Relaxed structures: LuSc3N4

In LuSc3N4, one Sc atom in 12 (site 1 of 2) was replaced by Ca, Zr or Cd. All runs used one cell of 32 atoms, in which the atoms and the lattice relaxed.

LuSc3N4 (R-3m), relaxed in PBEsol (VASP):
{"group": "R-3m", "cell": {"a": 3.205, "c": 31.373}, "sites": [["Lu", "3a", 0, 0, 0], ["N", "6c", 0, 0, 0.1257], ["N", "6c", 0, 0, 0.3771], ["Sc", "3b", 0, 0, 0.5], ["Sc", "6c", 0, 0, 0.2484]]}

Ca substituting for Sc (site 1 of 2) in LuSc3N4 (R-3m), 1 in 12, relaxed in PBEsol (VASP):
{"group": "R3m", "cell": {"a": 6.446, "c": 31.528}, "sites": [["Ca", "3a", 0, 0, 0.7517], ["Lu", "3a", 0, 0, 0.9993], ["Lu", "9b", 0.1667, 0.3334, 0.3333], ["N", "3a", 0, 0, 0.1258], ["N", "3a", 0, 0, 0.377], ["N", "3a", 0, 0, 0.6229], ["N", "3a", 0, 0, 0.8743], ["N", "9b", 0.0021, 0.5011, 0.875], ["N", "9b", 0.0124, 0.5062, 0.1278], ["N", "9b", 0.1675, 0.335, 0.9556], ["N", "9b", 0.1725, 0.3449, 0.7084], ["Sc", "3a", 0, 0, 0.2484], ["Sc", "3a", 0, 0, 0.5001], ["Sc", "9b", 0.0003, 0.5001, 0.7515], ["Sc", "9b", 0.0004, 0.5002, 0.2484], ["Sc", "9b", 0.1667, 0.3334, 0.8335]]}

Zr substituting for Sc (site 1 of 2) in LuSc3N4 (R-3m), 1 in 12, relaxed in PBEsol (VASP):
{"group": "R3m", "cell": {"a": 6.411, "c": 31.424}, "sites": [["Lu", "3a", 0, 0, 0.4996], ["Lu", "9b", 0.0012, 0.5006, 0.4994], ["N", "3a", 0, 0, 0.1229], ["N", "3a", 0, 0, 0.3743], ["N", "3a", 0, 0, 0.6258], ["N", "3a", 0, 0, 0.877], ["N", "9b", 0.0004, 0.5002, 0.1231], ["N", "9b", 0.0026, 0.5013, 0.8774], ["N", "9b", 0.1668, 0.3336, 0.7075], ["N", "9b", 0.1678, 0.3355, 0.9587], ["Sc", "3a", 0, 0, 0.0004], ["Sc", "3a", 0, 0, 0.7484], ["Sc", "9b", 0.1667, 0.3335, 0.0817], ["Sc", "9b", 0.1668, 0.3335, 0.585], ["Sc", "9b", 0.1677, 0.3353, 0.3339], ["Zr", "3a", 0, 0, 0.2518]]}

Cd substituting for Sc (site 1 of 2) in LuSc3N4 (R-3m), 1 in 12, relaxed in PBEsol (VASP):
{"group": "R3m", "cell": {"a": 6.437, "c": 31.461}, "sites": [["Cd", "3a", 0, 0, 0.251], ["Lu", "3a", 0, 0, 0.4991], ["Lu", "9b", 0.1672, 0.3344, 0.8337], ["N", "3a", 0, 0, 0.1234], ["N", "3a", 0, 0, 0.3738], ["N", "3a", 0, 0, 0.6254], ["N", "3a", 0, 0, 0.8775], ["N", "9b", 0.0019, 0.5009, 0.3751], ["N", "9b", 0.0151, 0.5076, 0.6282], ["N", "9b", 0.1675, 0.335, 0.4557], ["N", "9b", 0.1745, 0.349, 0.2082], ["Sc", "3a", 0, 0, 0.0003], ["Sc", "3a", 0, 0, 0.7483], ["Sc", "9b", 0.0005, 0.5002, 0.2515], ["Sc", "9b", 0.0006, 0.5003, 0.7484], ["Sc", "9b", 0.0022, 0.5011, 0.9996]]}
